Relaxed structures: LaLuAl2O6

In LaLuAl2O6, every Al atom was replaced by Sc or Ti. Each began in the structure of LaLuAl2O6, and the atoms and the lattice relaxed within its symmetry.

LaLuSc2O6 (I-42m), unstable to distortion according to a learned potential, relaxed in r2SCAN:
{"group": "I-42m", "cell": {"a": 5.609, "c": 8.016}, "sites": [["La", "2a", 0, 0, 0], ["Lu", "2b", 0, 0, 0.5], ["O", "4c", 0, 0.5, 0], ["O", "8i", 0.169, 0.169, 0.7291], ["Sc", "4d", 0, 0.5, 0.25]]}

LaLuSc2O6 (I-42m), unstable to distortion according to a learned potential, relaxed in PBEsol:
{"group": "I-42m", "cell": {"a": 5.573, "c": 7.983}, "sites": [["La", "2a", 0, 0, 0], ["Lu", "2b", 0, 0, 0.5], ["O", "4c", 0, 0.5, 0], ["O", "8i", 0.1682, 0.1682, 0.7299], ["Sc", "4d", 0, 0.5, 0.25]]}

LaLuTi2O6 (I-42m), unstable to distortion according to a learned potential, relaxed in PBEsol:
{"group": "I-42m", "cell": {"a": 5.392, "c": 7.871}, "sites": [["La", "2a", 0, 0, 0], ["Lu", "2b", 0, 0, 0.5], ["O", "4c", 0, 0.5, 0], ["O", "8i", 0.1812, 0.1812, 0.7297], ["Ti", "4d", 0, 0.5, 0.25]]}

LaLuTi2O6 (I-42m), held on the lattice of LaLuAl2O6, relaxed in r2SCAN:
{"group": "I-42m", "cell": {"a": 5.257, "c": 7.528}, "sites": [["La", "2a", 0, 0, 0], ["Lu", "2b", 0, 0, 0.5], ["O", "4c", 0, 0.5, 0], ["O", "8i", 0.1832, 0.1832, 0.7301], ["Ti", "4d", 0, 0.5, 0.25]]}

LaLuTi2O6 (I-42m), held on the lattice of LaLuAl2O6, relaxed in PBEsol:
{"group": "I-42m", "cell": {"a": 5.242, "c": 7.516}, "sites": [["La", "2a", 0, 0, 0], ["Lu", "2b", 0, 0, 0.5], ["O", "4c", 0, 0.5, 0], ["O", "8i", 0.1831, 0.1831, 0.7304], ["Ti", "4d", 0, 0.5, 0.25]]}
